Relaxed structures: CO2

The crystal structure of CO2 was changed from P6222 to P3121, P3221 or fluorite. The composition was held, and the atoms and the lattice relaxed within each structure's symmetry.

CO2 (P3121), relaxed in PBEsol (VASP):
{"group": "P3_121", "cell": {"a": 4.028, "c": 4.593}, "sites": [["C", "3a", 0, 0.463, "2/3"], ["O", "6c", 0.105, 0.7127, 0.4289]]}

CO2 (Fm-3m), unstable to distortion according to a learned potential, relaxed in PBEsol (VASP):
{"group": "Fm-3m", "cell": {"a": 4.425}, "sites": [["C", "4a", 0, 0, 0], ["O", "8c", 0.25, 0.25, 0.25]]}
